Relaxed structures: W6C5

A uniaxial stress strained W6C5 along [100]. Positive strain is tensile. The atoms and the rest of the lattice relaxed, so that the only stress is the imposed one.

W6C5 (C2/m), relaxed in PBE (SIESTA):
{"group": "C2/m", "cell": {"a": 5.316, "b": 9.213, "c": 5.297, "beta": 109.36}, "sites": [["C", "2d", 0, 0.5, 0.5], ["C", "4g", 0, 0.3359, 0], ["C", "4h", 0, 0.1738, 0.5], ["W", "4i", 0.2382, 0, 0.7702], ["W", "8j", 0.2291, 0.157, 0.2304]]}

W6C5 (C2/m), +0.5% uniaxial strain along [100], relaxed in LDA (VASP):
{"group": "C2/m", "cell": {"a": 5.274, "b": 9.077, "c": 5.221, "beta": 109.43}, "sites": [["C", "2d", 0, 0.5, 0.5], ["C", "4g", 0, 0.3362, 0], ["C", "4h", 0, 0.1741, 0.5], ["W", "4i", 0.2384, 0, 0.7688], ["W", "8j", 0.2301, 0.1577, 0.2305]]}

W6C5 (C2/m), +0.5% uniaxial strain along [100], relaxed in PBE (SIESTA):
{"group": "C2/m", "cell": {"a": 5.343, "b": 9.2, "c": 5.291, "beta": 109.43}, "sites": [["C", "2d", 0, 0.5, 0.5], ["C", "4g", 0, 0.336, 0], ["C", "4h", 0, 0.1737, 0.5], ["W", "4i", 0.2377, 0, 0.7704], ["W", "8j", 0.2291, 0.1572, 0.2306]]}

W6C5 (C2/m), +1% uniaxial strain along [100], relaxed in LDA (VASP):
{"group": "C2/m", "cell": {"a": 5.3, "b": 9.066, "c": 5.215, "beta": 109.49}, "sites": [["C", "2d", 0, 0.5, 0.5], ["C", "4g", 0, 0.3364, 0], ["C", "4h", 0, 0.1741, 0.5], ["W", "4i", 0.238, 0, 0.7689], ["W", "8j", 0.2301, 0.1578, 0.2306]]}

W6C5 (C2/m), +1% uniaxial strain along [100], relaxed in PBE (SIESTA):
{"group": "C2/m", "cell": {"a": 5.369, "b": 9.188, "c": 5.286, "beta": 109.51}, "sites": [["C", "2d", 0, 0.5, 0.5], ["C", "4g", 0, 0.3362, 0], ["C", "4h", 0, 0.1738, 0.5], ["W", "4i", 0.2373, 0, 0.7705], ["W", "8j", 0.2291, 0.1573, 0.2306]]}

W6C5 (C2/m), +1.5% uniaxial strain along [100], relaxed in LDA (VASP):
{"group": "C2/m", "cell": {"a": 5.326, "b": 9.054, "c": 5.209, "beta": 109.55}, "sites": [["C", "2d", 0, 0.5, 0.5], ["C", "4g", 0, 0.3365, 0], ["C", "4h", 0, 0.1741, 0.5], ["W", "4i", 0.2377, 0, 0.769], ["W", "8j", 0.2302, 0.1579, 0.2307]]}

W6C5 (C2/m), +1.5% uniaxial strain along [100], relaxed in PBE (SIESTA):
{"group": "C2/m", "cell": {"a": 5.396, "b": 9.176, "c": 5.282, "beta": 109.59}, "sites": [["C", "2d", 0, 0.5, 0.5], ["C", "4g", 0, 0.3363, 0], ["C", "4h", 0, 0.1738, 0.5], ["W", "4i", 0.2369, 0, 0.7707], ["W", "8j", 0.2291, 0.1574, 0.2307]]}

W6C5 (C2/m), +1.5% uniaxial strain along [100], other dimensions held, relaxed in LDA (VASP):
{"group": "C2/m", "cell": {"a": 5.326, "b": 9.089, "c": 5.235, "beta": 109.65}, "sites": [["C", "2d", 0, 0.5, 0.5], ["C", "4g", 0, 0.3364, 0], ["C", "4h", 0, 0.1738, 0.5], ["W", "4i", 0.2378, 0, 0.7696], ["W", "8j", 0.2303, 0.1579, 0.2305]]}

W6C5 (C2/m), +1.5% uniaxial strain along [100], other dimensions held, relaxed in PBE (SIESTA):
{"group": "C2/m", "cell": {"a": 5.396, "b": 9.213, "c": 5.305, "beta": 109.63}, "sites": [["C", "2d", 0, 0.5, 0.5], ["C", "4g", 0, 0.3362, 0], ["C", "4h", 0, 0.1736, 0.5], ["W", "4i", 0.2372, 0, 0.7712], ["W", "8j", 0.229, 0.1573, 0.2306]]}
